Relaxed structures: NbNi5

In NbNi5, every Nb atom was replaced by Ti, V or Zr. Each began in the structure of NbNi5, and the atoms and the lattice relaxed within its symmetry.

NbNi5 (C2/m), relaxed in PBEsol (VASP):
{"group": "C2/m", "cell": {"a": 8.033, "b": 3.541, "c": 5.081, "beta": 109.01}, "sites": [["Nb", "2a", 0, 0, 0], ["Ni", "2c", 0, 0, 0.5], ["Ni", "4i", 0.1638, 0.5, 0.8218], ["Ni", "4i", 0.1695, 0.5, 0.3386]]}

NbNi5 (C2/m), relaxed in GAM (VASP):
{"group": "C2/m", "cell": {"a": 8.183, "b": 3.586, "c": 5.172, "beta": 109.01}, "sites": [["Nb", "2a", 0, 0, 0], ["Ni", "2c", 0, 0, 0.5], ["Ni", "4i", 0.1641, 0.5, 0.8234], ["Ni", "4i", 0.1703, 0.5, 0.3387]]}

TiNi5 (C2/m), relaxed in PBEsol (VASP):
{"group": "C2/m", "cell": {"a": 7.899, "b": 3.522, "c": 4.992, "beta": 108.51}, "sites": [["Ni", "2c", 0, 0, 0.5], ["Ni", "4i", 0.1645, 0.5, 0.8249], ["Ni", "4i", 0.1701, 0.5, 0.336], ["Ti", "2a", 0, 0, 0]]}

TiNi5 (C2/m), relaxed in GAM (VASP):
{"group": "C2/m", "cell": {"a": 8.026, "b": 3.586, "c": 5.079, "beta": 108.29}, "sites": [["Ni", "2c", 0, 0, 0.5], ["Ni", "4i", 0.1646, 0.5, 0.8263], ["Ni", "4i", 0.1704, 0.5, 0.3361], ["Ti", "2a", 0, 0, 0]]}

VNi5 (C2/m), relaxed in GAM (VASP):
{"group": "C2/m", "cell": {"a": 7.99, "b": 3.502, "c": 5.045, "beta": 108.8}, "sites": [["Ni", "2c", 0, 0, 0.5], ["Ni", "4i", 0.1649, 0.5, 0.8308], ["Ni", "4i", 0.1653, 0.5, 0.3312], ["V", "2a", 0, 0, 0]]}

ZrNi5 (C2/m), relaxed in r2SCAN (VASP):
{"group": "C2/m", "cell": {"a": 8.077, "b": 3.659, "c": 5.161, "beta": 108.23}, "sites": [["Ni", "2c", 0, 0, 0.5], ["Ni", "4i", 0.1613, 0.5, 0.8072], ["Ni", "4i", 0.1777, 0.5, 0.3442], ["Zr", "2a", 0, 0, 0]]}

ZrNi5 (C2/m), relaxed in PBEsol (VASP):
{"group": "C2/m", "cell": {"a": 8.047, "b": 3.635, "c": 5.14, "beta": 108.2}, "sites": [["Ni", "2c", 0, 0, 0.5], ["Ni", "4i", 0.1619, 0.5, 0.809], ["Ni", "4i", 0.1771, 0.5, 0.344], ["Zr", "2a", 0, 0, 0]]}

ZrNi5 (C2/m), relaxed in GAM (VASP):
{"group": "C2/m", "cell": {"a": 8.219, "b": 3.705, "c": 5.234, "beta": 108.26}, "sites": [["Ni", "2c", 0, 0, 0.5], ["Ni", "4i", 0.1624, 0.5, 0.813], ["Ni", "4i", 0.1772, 0.5, 0.3441], ["Zr", "2a", 0, 0, 0]]}

VNi5 (C2/m), held on the lattice of NbNi5, relaxed in r2SCAN (VASP):
{"group": "C2/m", "cell": {"a": 8.071, "b": 3.553, "c": 5.103, "beta": 109.09}, "sites": [["Ni", "2c", 0, 0, 0.5], ["Ni", "4i", 0.1636, 0.5, 0.3289], ["Ni", "4i", 0.1646, 0.5, 0.8306], ["V", "2a", 0, 0, 0]]}

VNi5 (C2/m), held on the lattice of NbNi5, relaxed in PBEsol (VASP):
{"group": "C2/m", "cell": {"a": 8.034, "b": 3.541, "c": 5.081, "beta": 109.02}, "sites": [["Ni", "2c", 0, 0, 0.5], ["Ni", "4i", 0.1635, 0.5, 0.3286], ["Ni", "4i", 0.1647, 0.5, 0.8307], ["V", "2a", 0, 0, 0]]}

VNi5 (C2/m), held on the lattice of NbNi5, relaxed in GAM (VASP):
{"group": "C2/m", "cell": {"a": 8.181, "b": 3.587, "c": 5.17, "beta": 109.02}, "sites": [["Ni", "2c", 0, 0, 0.5], ["Ni", "4i", 0.1647, 0.5, 0.3299], ["Ni", "4i", 0.1648, 0.5, 0.8316], ["V", "2a", 0, 0, 0]]}
